Orthorhombic NbTi3Si8 from first principles

NbTi3Si8 was modelled from HfTi3Si8 (Pmm2; itself made from TiSi2 by substitution) by replacing Hf by Nb.

Method
Structure relaxed by PBEsol in the program VASP. Relaxed separately: the machine-learned potential PET-OMAD-S.

Computing times, on virtual CPUs of a shared server
Method | k-points | One run
PBEsol (VASP) | 9×9×2 | not given
SCAN (GPAW) | 9×9×2 | 3.1 min on 6 CPUs
PET-OMAD-S | n/a | under 1 s on 1 CPU
One run is the wall time to compute the 12-atom cell from scratch, at fixed geometry with those k-points, plus any analysis of its bands, orbitals and charges, which differs between methods.

The density of states is a broadened average over interpolated bands, and can be 20% or more from the value at the Fermi level itself.

Structure
data_NbTi3Si8
_symmetry_space_group_name_H-M 'Pmm2'
_symmetry_Int_Tables_number 25
_cell_length_a 3.52
_cell_length_b 3.572
_cell_length_c 13.441
_cell_angle_alpha 90
_cell_angle_beta 90
_cell_angle_gamma 90
loop_
_atom_site_label
_atom_site_fract_x
_atom_site_fract_y
_atom_site_fract_z
Si1 0.5 0 0.0612
Si2 0.5 0.5 0.9422
Si3 0.5 0 0.7549
Si4 0.5 0.5 0.2488
Si5 0 0 0.5533
Si6 0 0.5 0.4328
Si7 0 0 0.248
Si8 0 0.5 0.756
Ti1 0.5 0 0.3951
Ti2 0 0 0.8993
Ti3 0 0.5 0.1027
Nb1 0.5 0.5 0.6057

Properties
Method | Formation energy (eV/atom) | Volume per atom (Å³) | Bulk modulus (GPa) | Density of states within 0.4 eV of E_F (states/eV per atom)
PBEsol | −0.632 | 14.08 | n/a | 0.33
PET-OMAD-S | −0.641 | 14.08 | 138 | n/a

It has no band gap in PBEsol.

Stability
At 0 K, PET-OMAD-S finds no imaginary vibration in a supercell of 48 atoms.